Relaxed structures from a DFT study of interstitial Cu in InN (P63mc)

They can include metastable forms and reference structures, such as a clean host or a free molecule. Learned potentials proposed many of the starting structures, and made any amorphous part.

A periodic cell (CuIn36N36, charge +3), relaxed in DD-RSH-CAM:
73
Lattice="10.6423 0 0 5.3212 9.2165 0 0 0 11.4437" pbc="T T T"
Cu 5.349 9.204 1.451
N 10.663 2.013 2.146
N 3.594 2.056 2.149
N 7.097 2.056 2.148
N 5.347 5.087 2.147
N 8.891 5.115 2.149
N 12.442 5.115 2.148
N 7.088 8.205 2.145
N 10.668 8.19 2.148
N 14.252 8.207 2.141
In 5.342 1.018 2.85
In 3.569 4.09 2.85
In 10.662 4.095 2.838
In 8.89 7.16 2.835
In 12.438 7.161 2.834
In 1.887 1.075 2.944
In 8.798 1.069 2.939
In 7.117 4.089 2.851
In 5.341 7.05 2.942
N 5.349 1.031 5.014
N 3.579 4.096 5.014
N 7.12 4.097 5.015
N 10.671 4.094 4.999
N 8.892 7.176 4.997
N 12.45 7.174 4.996
N 1.812 1.033 5.067
N 8.887 1.032 5.068
N 5.349 7.159 5.07
In 3.594 2.061 5.74
In 7.106 2.061 5.735
In 10.672 2.06 5.729
In 5.35 5.101 5.738
In 8.896 5.123 5.69
In 12.449 5.121 5.69
In 7.132 8.194 5.729
In 10.673 8.198 5.689
In 14.211 8.191 5.728
N 3.58 2.047 7.894
N 7.115 2.048 7.891
N 10.668 2.049 7.89
N 5.348 5.106 7.892
N 8.89 5.114 7.855
N 12.447 5.113 7.854
N 7.127 8.186 7.89
N 10.67 8.194 7.854
N 14.212 8.185 7.89
In 10.664 4.106 8.54
In 8.905 7.153 8.539
In 12.424 7.152 8.538
In 1.8 1.02 8.565
In 5.343 1.013 8.577
In 8.886 1.021 8.557
In 3.565 4.092 8.578
In 7.121 4.092 8.577
In 5.345 7.155 8.556
N 1.798 1.027 10.739
N 5.351 1.026 10.742
N 8.9 1.031 10.732
N 3.576 4.099 10.743
N 7.127 4.1 10.742
N 10.674 4.139 10.709
N 5.357 7.17 10.729
N 8.936 7.151 10.709
N 12.417 7.154 10.708
In 10.674 2.123 11.345
In 7.191 8.161 11.336
In 14.165 8.162 11.329
In 3.577 2.05 11.423
In 7.124 2.051 11.423
In 5.352 5.122 11.421
In 8.896 5.12 11.424
In 12.452 5.121 11.423
In 10.677 8.201 11.422
